Crystal record: Mn4GaAlO7 (P63/mmc)

The starting structure is that of Zn4InGaO7 (P63/mmc), with Zn replaced by Mn, and In replaced by Al.

VASP relaxed the atoms and the lattice in PBE+U, with PBE PAW potentials (O, Al, Mn_pv, Ga_d), a 520 eV cutoff, Gaussian smearing of 0.05 eV, U = 3.9 eV on Mn d and 8×8×1 k-points along the computed cell's own vectors. r2SCAN was run once at that geometry, with no U, from the same starting spins. The spins are collinear and spin–orbit coupling is left out, so no moment has an orbital part. An atom's moment is the part within a sphere round it, so the atoms' moments needn't add up to the cell's. In a test, such moments on V to Ni lay typically 0.2 to 0.4 μB from measured ordered moments. In a test, a search of spin orders like the one below ended with antiparallel spins for three in four known antiferromagnets, and with parallel ones for seven in eight ferromagnets.

Computing times, on virtual CPUs of a shared Intel Xeon server
Method | k-points | Work | Runs | Total CPU time
PBE+U (VASP) | 8×8×1 | 1 cell of 26 atoms, relaxed | 7 | 4.1 h
r2SCAN (VASP) | 8×8×1 | 1 cell of 26 atoms, fixed geometry | 1 | 64 min
A total includes any relaxation, mostly from another method's geometry, and further runs for band edges, spin states, other properties or references, whose cells and meshes can differ.

In a metal, r2SCAN tends to overstate moments. The PBE+U formation energy is against the pure elements, each relaxed by the same method but with no U on Mn. It includes the fitted corrections of Wang et al. (2021) that the Materials Project uses: −0.687 eV for each O and −1.668 eV for each Mn. In a test on known compounds, such values lay typically 0.05 eV per atom from measured enthalpies, and over 0.18 in one case of ten. It doesn't show whether the crystal is stable against other compounds.

Net spin moment of the 26-atom cell: PBE+U gives 0.00 μB, r2SCAN gives 0.00 μB
Formation energy: PBE+U gives −2.173 eV/atom
Volume: PBE+U gives 12.43 Å³ per atom

In PBE+U the state given has antiparallel spins that cancel, and no gap or one of under 0.1 eV. Its spins started with sizes of 5 μB on Mn. The crystal was first relaxed from a start with parallel spins, and two other patterns of signs were then tried at that geometry. The lower lay 39 meV per atom of Mn below the first state, so it was relaxed in its turn and is the one given. The first had parallel spins, with a net moment of 40.00 μB for this cell. An order that wasn't tried may lie lower. The relaxation kept the symmetry of the atoms and their starting spins. Any distortions of under 0.02 Å were then averaged out.

The crystal is hexagonal (P63/mmc). Its 26-atom cell in POSCAR format:
Mn4GaAlO7
1.0
3.2929 0 0
-1.6464 2.8517 0
0 0 34.421
O Al Mn Ga
14 2 8 2
Direct
0.3333 0.6667 0.9742
0.6667 0.3333 0.0258
0.6667 0.3333 0.4742
0.3333 0.6667 0.5258
0 0 0.8907
0 0 0.1093
0 0 0.3907
0 0 0.6093
0.3333 0.6667 0.8082
0.6667 0.3333 0.1918
0.6667 0.3333 0.3082
0.3333 0.6667 0.6918
0 0 0.75
0 0 0.25
0 0 0
0 0 0.5
0.3333 0.6667 0.9134
0.6667 0.3333 0.0866
0.6667 0.3333 0.4134
0.3333 0.6667 0.5866
0 0 0.8306
0 0 0.1694
0 0 0.3306
0 0 0.6694
0.3333 0.6667 0.75
0.6667 0.3333 0.25

Spin moments in μB, in the same order of atoms:
PBE+U: 0.02 −0.02 0.02 −0.02 0.07 −0.07 0.07 −0.07 −0.08 0.08 −0.08 0.08 0.00 0.00 0.00 0.00 4.55 −4.55 4.55 −4.55 −4.55 4.55 −4.55 4.55 0.00 0.00
r2SCAN: 0.03 −0.03 0.03 −0.03 0.11 −0.11 0.11 −0.11 −0.14 0.14 −0.14 0.14 0.00 0.00 0.00 0.00 4.43 −4.43 4.43 −4.43 −4.43 4.43 −4.43 4.43 0.00 0.00